Relaxed structures from a DFT study of H on O's site in Ga2O3 (R-3c)

They can include metastable forms, forms that only their symmetry keeps from distorting, and reference structures, such as a clean host or a free molecule. Many lattices were held, and may come from another functional.

A supercell with the defect (32 Ga, 1 H and 47 O atoms, charge +1), relaxed in r2SCAN:
80
Lattice="-4.9964 -8.6539 0 -9.9927 0 0 -4.9964 -2.8846 -8.9768" pbc="T T T"
Ga -9.992 -8.655 -8.68
Ga -14.985 -8.644 -8.679
Ga -12.489 -4.326 -8.672
Ga -7.518 -4.347 -8.706
O -14.011 -10.088 -7.856
O -16.734 -8.78 -7.867
O -9.23 -7.086 -7.856
O -11.505 -5.771 -7.857
O -9.24 -4.462 -7.857
O -6.797 -2.755 -7.877
O -9.01 -10.124 -7.823
O -11.725 -8.793 -7.841
O -14.227 -7.064 -7.847
O -6.5 -5.749 -7.846
O -14.211 -4.413 -7.801
O -11.73 -2.75 -7.85
Ga -5.099 -2.875 -7.114
Ga -12.482 -7.211 -7.029
Ga -7.485 -7.202 -7.032
Ga -9.979 -2.888 -7.03
Ga -17.449 -10.082 -6.48
Ga -12.499 -10.084 -6.435
Ga -14.969 -5.763 -6.425
Ga -9.991 -5.775 -6.441
O -10.69 -10.276 -5.621
O -15.736 -10.228 -5.613
O -8.237 -8.551 -5.618
O -13.241 -8.517 -5.606
O -15.964 -7.204 -5.612
O -10.967 -7.22 -5.608
O -13.23 -5.877 -5.604
O -8.244 -5.91 -5.616
O -10.743 -4.2 -5.61
O -5.697 -4.152 -5.601
H -13.196 -2.884 -5.61
O -8.461 -2.885 -5.61
Ga -9.973 -8.661 -4.795
Ga -14.987 -8.649 -4.781
Ga -7.503 -4.341 -4.787
Ga -12.453 -4.341 -4.741
Ga -12.481 -7.221 -4.19
Ga -7.485 -7.212 -4.192
Ga -9.979 -2.88 -4.191
Ga -5.1 -2.893 -4.108
O -11.496 -8.674 -3.377
O -6.509 -8.652 -3.366
O -9.228 -7.355 -3.373
O -14.225 -7.333 -3.364
O -11.739 -5.64 -3.353
O -6.731 -5.626 -3.38
O -9.015 -4.335 -3.366
O -4.014 -4.298 -3.401
O -11.726 -3.017 -3.37
O -4.221 -1.353 -3.418
O -9.241 -1.303 -3.364
O -6.796 -3.009 -3.343
Ga -9.989 -5.779 -2.542
Ga -4.996 -5.767 -2.542
Ga -7.518 -1.422 -2.515
Ga -2.496 -1.444 -2.549
Ga -10 -8.654 -1.956
Ga -15 -8.649 -1.95
Ga -12.481 -4.328 -1.926
Ga -7.511 -4.322 -1.936
O -13.255 -8.781 -1.116
O -8.261 -8.796 -1.145
O -10.749 -7.083 -1.132
O -5.757 -7.083 -1.111
O -13.481 -5.77 -1.121
O -8.481 -5.77 -1.121
O -10.747 -4.46 -1.113
O -5.755 -4.459 -1.136
O -3.264 -2.762 -1.129
O -8.263 -2.746 -1.099
O -10.977 -1.441 -1.113
O -5.98 -1.443 -1.129
Ga -12.481 -7.212 -0.318
Ga -7.511 -7.216 -0.309
Ga -10.001 -2.886 -0.289
Ga -5.007 -2.89 -0.294

A supercell with the defect (64 Ga, 1 H and 95 O atoms, charge +1), relaxed in r2SCAN:
160
Lattice="9.9927 -5.7693 -4.4884 0 11.5386 -4.4884 9.9927 5.7693 4.4884" pbc="T T T"
O 10.772 4.239 -7.806
O 10.975 7.18 -7.819
Ga 9.892 5.775 -7.112
Ga 12.527 7.224 -6.484
Ga 10.009 2.892 -6.431
Ga 7.482 7.218 -6.435
O 9.236 -1.574 -5.606
O 11.731 0.14 -5.613
O 9.019 1.455 -5.61
O 6.745 2.761 -5.619
O 11.743 2.785 -5.602
O 9.294 4.506 -5.603
O 14.235 4.46 -5.607
O 6.522 5.769 -5.611
H 11.781 5.769 -5.61
O 9.294 7.032 -5.618
O 4.239 7.081 -5.609
O 14.235 7.079 -5.614
O 6.745 8.778 -5.602
O 11.743 8.754 -5.619
O 4.015 10.097 -5.607
O 9.019 10.084 -5.611
Ga 9.993 0.002 -4.785
Ga 7.483 4.32 -4.786
Ga 10.009 8.646 -4.79
Ga 4.997 8.653 -4.781
Ga 14.983 8.653 -4.784
Ga 12.527 4.315 -4.737
Ga 9.996 -2.885 -4.192
Ga 7.501 1.443 -4.193
Ga 12.492 1.44 -4.191
Ga 4.991 5.767 -4.191
Ga 15.007 5.775 -4.191
Ga 2.503 10.098 -4.196
Ga 7.505 10.09 -4.192
Ga 12.497 10.095 -4.191
Ga 17.463 10.079 -4.217
Ga 9.892 5.763 -4.109
O 5.76 -1.313 -3.363
O 10.754 -1.317 -3.366
O 8.484 0 -3.366
O 13.472 0 -3.366
O 5.76 1.313 -3.37
O 10.754 1.317 -3.367
O 15.742 1.315 -3.363
O 8.262 3.029 -3.383
O 13.245 3.019 -3.354
O 5.972 4.321 -3.368
O 15.976 4.328 -3.364
O 10.975 4.358 -3.402
O 3.252 5.639 -3.366
O 13.256 5.639 -3.372
O 5.744 7.341 -3.362
O 10.772 7.3 -3.415
O 15.755 7.346 -3.368
O 0.762 7.36 -3.364
O 8.489 8.633 -3.376
O 13.473 8.649 -3.369
O 3.48 8.659 -3.363
O 18.482 8.675 -3.357
O 10.754 9.948 -3.368
O 5.763 9.962 -3.365
O 15.737 9.967 -3.37
O 3.263 11.669 -3.361
O 8.259 11.664 -3.368
O 13.245 11.669 -3.366
O 18.188 11.665 -3.383
O 8.262 -3.029 -3.349
O 8.196 5.643 -3.35
Ga 7.501 -1.443 -2.54
Ga 12.492 -1.44 -2.541
Ga 4.99 2.881 -2.547
Ga 9.996 2.885 -2.54
Ga 14.995 2.886 -2.533
Ga 2.505 7.213 -2.542
Ga 7.47 7.229 -2.516
Ga 12.496 7.21 -2.537
Ga 17.498 7.218 -2.54
Ga 5.014 11.533 -2.541
Ga 9.998 11.533 -2.541
Ga 14.984 11.541 -2.542
Ga 5.006 -0.007 -1.952
Ga 14.982 0.002 -1.95
Ga 14.99 8.655 -1.952
Ga 7.5 12.98 -1.953
Ga 9.993 -0.002 -1.948
Ga 2.495 4.331 -1.95
Ga 7.479 4.324 -1.937
Ga 12.504 4.33 -1.921
Ga 17.49 4.333 -1.947
Ga 4.99 8.655 -1.948
Ga 9.987 8.658 -1.947
Ga 12.49 12.985 -1.945
O 14.001 -1.446 -1.127
O 1.738 -0.129 -1.118
O 6.745 -0.137 -1.123
O 11.731 -0.14 -1.12
O 16.723 -0.132 -1.133
O 4.247 1.567 -1.128
O 9.236 1.574 -1.126
O 14.227 1.576 -1.121
O 19.23 1.567 -1.106
O 1.512 2.88 -1.113
O 6.512 2.878 -1.125
O 11.505 2.889 -1.131
O 16.505 2.891 -1.119
O 4.234 4.194 -1.124
O 9.237 4.202 -1.138
O 14.24 4.202 -1.116
O 6.731 5.901 -1.112
O 11.731 5.898 -1.127
O 16.738 5.907 -1.121
O 4.008 7.215 -1.117
O 9.013 7.208 -1.132
O 14.008 7.211 -1.125
O 6.734 8.527 -1.119
O 11.728 8.517 -1.134
O 9.235 10.227 -1.125
O 14.232 10.227 -1.123
O 6.516 11.539 -1.122
O 11.506 11.539 -1.122
O 9.235 12.85 -1.12
O 6.734 14.55 -1.125
O 11.728 14.56 -1.11
O 9.013 15.868 -1.112
Ga 2.511 1.439 -0.323
Ga 7.498 1.436 -0.297
Ga 12.488 1.438 -0.294
Ga 17.472 1.445 -0.307
Ga 4.99 5.767 -0.294
Ga 9.99 5.77 -0.292
Ga 14.998 5.777 -0.293
Ga 7.5 10.098 -0.292
Ga 12.49 10.092 -0.299
Ga 9.987 14.419 -0.298
Ga 5.003 2.883 0.288
Ga 9.991 2.884 0.295
Ga 14.983 2.888 0.302
Ga 7.489 7.211 0.305
Ga 12.491 7.208 0.296
Ga 9.998 11.544 0.297
O 5.983 1.441 1.119
O 10.975 1.442 1.12
O 15.965 1.448 1.124
O 3.252 2.751 1.11
O 8.253 2.757 1.121
O 13.241 2.757 1.124
O 5.749 4.454 1.119
O 10.749 4.457 1.12
O 8.478 5.769 1.122
O 13.476 5.769 1.122
O 10.749 7.081 1.124
O 8.253 8.782 1.123
O 13.241 8.782 1.12
O 10.975 10.097 1.124
O 8.259 11.413 1.124
Ga 7.489 4.328 1.939
Ga 12.491 4.33 1.948
Ga 9.991 8.655 1.949
Ga 9.99 5.768 2.536

A supercell with the defect (32 Ga, 1 H and 47 O atoms, charge +1), relaxed in HSE06:
80
Lattice="-4.9859 -8.6358 0 -9.9717 0 0 -4.9859 -2.8786 -8.9693" pbc="T T T"
Ga -14.952 -8.625 -8.667
Ga -9.971 -8.636 -8.668
Ga -12.463 -4.316 -8.658
Ga -7.502 -4.336 -8.696
O -16.696 -8.755 -7.862
O -9.219 -4.449 -7.851
O -6.778 -2.751 -7.871
O -13.984 -10.067 -7.85
O -8.992 -10.101 -7.817
O -11.698 -8.772 -7.834
O -14.195 -7.051 -7.84
O -9.209 -7.072 -7.85
O -11.483 -5.758 -7.849
O -6.488 -5.736 -7.841
O -14.18 -4.401 -7.793
O -11.705 -2.744 -7.841
Ga -5.086 -2.868 -7.112
Ga -12.455 -7.196 -7.027
Ga -7.468 -7.182 -7.03
Ga -9.958 -2.882 -7.028
Ga -17.407 -10.051 -6.478
Ga -12.472 -10.063 -6.426
Ga -9.97 -5.763 -6.431
Ga -14.936 -5.749 -6.415
O -10.669 -10.253 -5.617
O -15.704 -10.204 -5.609
O -13.213 -8.503 -5.6
O -8.219 -8.534 -5.614
O -15.927 -7.188 -5.608
O -10.941 -7.206 -5.603
O -13.203 -5.864 -5.598
O -8.227 -5.894 -5.612
O -10.721 -4.193 -5.604
O -5.686 -4.145 -5.595
H -13.185 -2.878 -5.605
O -8.44 -2.879 -5.605
Ga -14.955 -8.631 -4.781
Ga -9.95 -8.645 -4.796
Ga -7.487 -4.332 -4.786
Ga -12.422 -4.341 -4.734
Ga -12.454 -7.21 -4.182
Ga -7.468 -7.197 -4.185
Ga -9.957 -2.874 -4.183
Ga -5.087 -2.889 -4.1
O -11.474 -8.656 -3.372
O -6.497 -8.634 -3.364
O -14.193 -7.316 -3.362
O -9.207 -7.338 -3.371
O -6.715 -5.616 -3.378
O -8.998 -4.326 -3.363
O -4.006 -4.29 -3.398
O -11.701 -3.01 -3.369
O -4.211 -1.353 -3.416
O -9.22 -1.303 -3.361
O -11.712 -5.634 -3.349
O -6.777 -3.002 -3.339
Ga -2.491 -1.441 -2.553
Ga -9.966 -5.767 -2.544
Ga -4.985 -5.756 -2.544
Ga -7.502 -1.42 -2.516
Ga -14.969 -8.632 -1.945
Ga -9.979 -8.636 -1.95
Ga -12.454 -4.319 -1.917
Ga -7.494 -4.313 -1.929
O -13.228 -8.761 -1.115
O -8.245 -8.776 -1.146
O -10.727 -7.071 -1.13
O -5.746 -7.071 -1.11
O -13.45 -5.758 -1.121
O -8.46 -5.758 -1.121
O -10.725 -4.449 -1.112
O -5.743 -4.447 -1.134
O -3.258 -2.758 -1.128
O -8.247 -2.743 -1.096
O -10.951 -1.439 -1.114
O -5.965 -1.439 -1.127
Ga -12.455 -7.197 -0.325
Ga -7.494 -7.202 -0.314
Ga -9.98 -2.88 -0.293
Ga -4.997 -2.883 -0.298

A supercell with the defect (32 Ga, 1 H and 47 O atoms, charge +1), relaxed in PBEsol:
80
Lattice="-5.0039 -8.667 0 -10.0078 0 0 -5.0039 -2.889 -8.9679" pbc="T T T"
Ga -15.007 -8.657 -8.661
Ga -10.007 -8.667 -8.663
Ga -7.528 -4.352 -8.688
Ga -12.507 -4.332 -8.655
O -16.76 -8.793 -7.859
O -6.806 -2.757 -7.868
O -14.029 -10.103 -7.849
O -9.021 -10.138 -7.819
O -11.743 -8.808 -7.833
O -14.249 -7.073 -7.838
O -9.245 -7.093 -7.849
O -11.52 -5.78 -7.85
O -6.507 -5.757 -7.838
O -9.254 -4.469 -7.849
O -14.232 -4.421 -7.79
O -11.748 -2.751 -7.842
Ga -5.103 -2.878 -7.114
Ga -12.5 -7.222 -7.03
Ga -7.495 -7.211 -7.033
Ga -9.994 -2.892 -7.031
Ga -17.475 -10.095 -6.468
Ga -12.516 -10.1 -6.42
Ga -14.991 -5.771 -6.41
Ga -10.006 -5.784 -6.426
O -10.704 -10.294 -5.615
O -15.759 -10.246 -5.607
O -8.248 -8.561 -5.613
O -13.259 -8.529 -5.6
O -15.99 -7.215 -5.606
O -10.985 -7.231 -5.602
O -13.248 -5.89 -5.598
O -8.255 -5.921 -5.611
O -10.759 -4.205 -5.605
O -5.705 -4.157 -5.596
H -13.228 -2.888 -5.604
O -8.476 -2.89 -5.604
Ga -15.009 -8.662 -4.784
Ga -9.987 -8.675 -4.799
Ga -7.514 -4.347 -4.791
Ga -12.472 -4.349 -4.741
Ga -12.499 -7.233 -4.177
Ga -7.495 -7.223 -4.179
Ga -9.993 -2.885 -4.178
Ga -5.104 -2.899 -4.097
O -11.51 -8.687 -3.374
O -6.517 -8.666 -3.364
O -9.242 -7.368 -3.37
O -14.246 -7.346 -3.361
O -6.742 -5.632 -3.376
O -9.026 -4.342 -3.363
O -4.018 -4.305 -3.396
O -11.744 -3.024 -3.365
O -4.227 -1.353 -3.417
O -9.256 -1.304 -3.36
O -11.759 -5.647 -3.349
O -6.804 -3.015 -3.34
Ga -2.499 -1.446 -2.555
Ga -10.003 -5.787 -2.548
Ga -5.003 -5.777 -2.548
Ga -7.528 -1.424 -2.521
Ga -15.022 -8.663 -1.94
Ga -10.014 -8.667 -1.946
Ga -12.499 -4.334 -1.914
Ga -7.521 -4.329 -1.925
O -13.273 -8.797 -1.115
O -8.272 -8.812 -1.145
O -10.764 -7.093 -1.131
O -5.765 -7.093 -1.111
O -13.503 -5.778 -1.12
O -8.495 -5.778 -1.12
O -10.761 -4.47 -1.112
O -5.762 -4.468 -1.135
O -3.268 -2.765 -1.128
O -8.274 -2.749 -1.097
O -10.995 -1.444 -1.111
O -5.99 -1.445 -1.128
Ga -12.5 -7.223 -0.328
Ga -7.521 -7.227 -0.317
Ga -10.015 -2.89 -0.296
Ga -5.014 -2.894 -0.302
